Relaxed structures: Ti3Sn

In Ti3Sn, one Ti atom in 24 was replaced by Ga or As. All runs used one cell of 32 atoms, in which the atoms and the lattice relaxed.

Ga substituting for Ti in Ti3Sn (Pm-3m), 1 in 24, relaxed in r2SCAN (VASP):
{"group": "P4/mmm", "cell": {"a": 8.448, "c": 8.022}, "sites": [["Ga", "1a", 0, 0, 0], ["Sn", "4j", 0.254, 0.254, 0], ["Sn", "4k", 0.2483, 0.2483, 0.5], ["Ti", "1b", 0, 0, 0.5], ["Ti", "1c", 0.5, 0.5, 0], ["Ti", "1d", 0.5, 0.5, 0.5], ["Ti", "2e", 0, 0.5, 0.5], ["Ti", "2f", 0, 0.5, 0], ["Ti", "8s", 0, 0.2456, 0.2442], ["Ti", "8t", 0.2483, 0.5, 0.249]]}

Ga substituting for Ti in Ti3Sn (Pm-3m), 1 in 24, relaxed in PBEsol (GPAW):
{"group": "P4/mmm", "cell": {"a": 8.391, "c": 7.863}, "sites": [["Ga", "1a", 0, 0, 0], ["Sn", "4j", 0.2537, 0.2537, 0], ["Sn", "4k", 0.2485, 0.2485, 0.5], ["Ti", "1b", 0, 0, 0.5], ["Ti", "1c", 0.5, 0.5, 0], ["Ti", "1d", 0.5, 0.5, 0.5], ["Ti", "2e", 0, 0.5, 0.5], ["Ti", "2f", 0, 0.5, 0], ["Ti", "8s", 0, 0.2461, 0.2451], ["Ti", "8t", 0.2482, 0.5, 0.2494]]}

As substituting for Ti in Ti3Sn (Pm-3m), 1 in 24, relaxed in r2SCAN (VASP):
{"group": "P4/mmm", "cell": {"a": 8.602, "c": 7.73}, "sites": [["As", "1a", 0, 0, 0], ["Sn", "4j", 0.265, 0.265, 0], ["Sn", "4k", 0.2435, 0.2435, 0.5], ["Ti", "1b", 0, 0, 0.5], ["Ti", "1c", 0.5, 0.5, 0], ["Ti", "1d", 0.5, 0.5, 0.5], ["Ti", "2e", 0, 0.5, 0.5], ["Ti", "2f", 0, 0.5, 0], ["Ti", "8s", 0, 0.2413, 0.2315], ["Ti", "8t", 0.2462, 0.5, 0.2554]]}

As substituting for Ti in Ti3Sn (Pm-3m), 1 in 24, relaxed in PBEsol (GPAW):
{"group": "P4/mmm", "cell": {"a": 8.557, "c": 7.551}, "sites": [["As", "1a", 0, 0, 0], ["Sn", "4j", 0.2652, 0.2652, 0], ["Sn", "4k", 0.2429, 0.2429, 0.5], ["Ti", "1b", 0, 0, 0.5], ["Ti", "1c", 0.5, 0.5, 0], ["Ti", "1d", 0.5, 0.5, 0.5], ["Ti", "2e", 0, 0.5, 0.5], ["Ti", "2f", 0, 0.5, 0], ["Ti", "8s", 0, 0.2413, 0.2318], ["Ti", "8t", 0.2457, 0.5, 0.258]]}
